Relaxed structures: ScAg2

In ScAg2, every Sc atom was replaced by Y, Zr or Lu. Each began in the structure of ScAg2, and the atoms and the lattice relaxed within its symmetry.

ZrAg2 (I4/mmm), relaxed in PBE:
{"group": "I4/mmm", "cell": {"a": 3.569, "c": 9.055}, "sites": [["Ag", "4e", 0, 0, 0.3284], ["Zr", "2a", 0, 0, 0]]}

YAg2 (I4/mmm), held on the lattice of ScAg2, relaxed in PBE:
{"group": "I4/mmm", "cell": {"a": 3.566, "c": 8.977}, "sites": [["Ag", "4e", 0, 0, 0.3283], ["Y", "2a", 0, 0, 0]]}
